Relaxed structures: HfZr6C2N5

One point defect at a time was put into HfZr6C2N5: N vacancy (site 5 of 5); Zr vacancy (site 5 of 6). The perfect cell has 28 atoms. Its lattice was held, and the atoms relaxed.

HfZr6C2N5 (P1), relaxed in PBE:
28
Lattice="0 -6.54 0 7.1236 -1.635 0.0052 -2.9939 -3.27 7.4184" pbc="T T T"
N 0.008 -6.54 0.032
N 0.008 -3.27 0.032
Zr 4.875 -4.905 0.539
Zr 4.875 -1.635 0.539
N 2.609 -4.905 1.026
N 2.609 -1.635 1.026
Hf 0.392 -4.905 1.615
Hf 0.392 -1.635 1.615
N 5.288 -6.54 2.096
N 5.288 -3.27 2.096
Zr 3.005 -6.54 2.664
Zr 3.005 -3.27 2.664
C 0.743 -6.54 3.15
C 0.743 -3.27 3.15
Zr -1.499 -6.54 3.713
Zr -1.499 -3.27 3.713
C 3.385 -8.175 4.25
C 3.385 -4.905 4.25
Zr 1.136 -8.175 4.761
Zr 1.136 -4.905 4.761
N -1.135 -8.175 5.32
N -1.135 -4.905 5.32
Zr 3.731 -9.81 5.815
Zr 3.731 -6.54 5.815
N 1.489 -9.81 6.396
N 1.489 -6.54 6.396
Zr -0.746 -9.81 6.875
Zr -0.746 -6.54 6.875

A neutral N vacancy (site 5 of 5) in HfZr6C2N5 (P1), 28-atom cell, relaxed in PBE:
27
Lattice="0 -6.54 0 7.1236 -1.635 0.0052 -2.9939 -3.27 7.4184" pbc="T T T"
N 0.004 -6.53 0.036
N 0.018 -3.28 0.038
Zr 4.891 -4.909 0.526
Zr 4.88 -1.634 0.537
N 2.605 -4.911 1.03
N 2.613 -1.63 1.019
Hf 0.375 -4.905 1.623
Hf 0.412 -1.634 1.608
N 5.279 -6.542 2.095
N 5.29 -3.266 2.102
Zr 3.006 -6.548 2.671
Zr 2.988 -3.263 2.657
C 0.744 -6.537 3.152
C 0.735 -3.272 3.152
Zr 5.619 -8.233 3.668
Zr 5.612 -4.843 3.671
C 3.386 -8.169 4.25
C 3.383 -4.91 4.257
Zr 1.123 -8.176 4.759
Zr 1.192 -4.9 4.753
N -1.132 -8.176 5.319
Zr 3.745 -9.806 5.811
Zr 3.67 -6.546 5.843
N 1.497 -9.814 6.4
N 1.491 -6.536 6.387
Zr -0.745 -9.767 6.917
Zr -0.738 -6.586 6.909

A neutral Zr vacancy (site 5 of 6) in HfZr6C2N5 (P1), 28-atom cell, relaxed in PBE:
27
Lattice="0 -6.54 0 7.1236 -1.635 0.0052 -2.9939 -3.27 7.4184" pbc="T T T"
N 0.004 -6.54 0.006
N 0.009 -3.268 0.046
Zr 4.881 -1.628 0.469
Zr 4.903 -4.909 0.612
N 2.624 -4.925 1.036
N 2.627 -1.615 1.016
Hf 0.355 -4.88 1.655
Hf 0.35 -1.66 1.662
N 5.259 -6.623 1.988
N 5.27 -3.187 1.994
Zr 3.027 -6.52 2.68
Zr 3.085 -3.297 2.699
C 0.741 -6.54 3.148
C 0.808 -3.265 3.131
Zr -1.497 -6.54 3.717
C 3.388 -8.175 4.25
C 3.318 -4.911 4.275
Zr 1.108 -8.196 4.742
Zr 1.044 -4.872 4.721
N -1.114 -8.087 5.427
N -1.121 -4.994 5.419
Zr 3.768 -9.835 5.773
Zr 3.776 -6.516 5.768
N 1.487 -9.79 6.385
N 1.482 -6.56 6.409
Zr -0.778 -9.807 6.809
Zr -0.744 -6.548 6.95
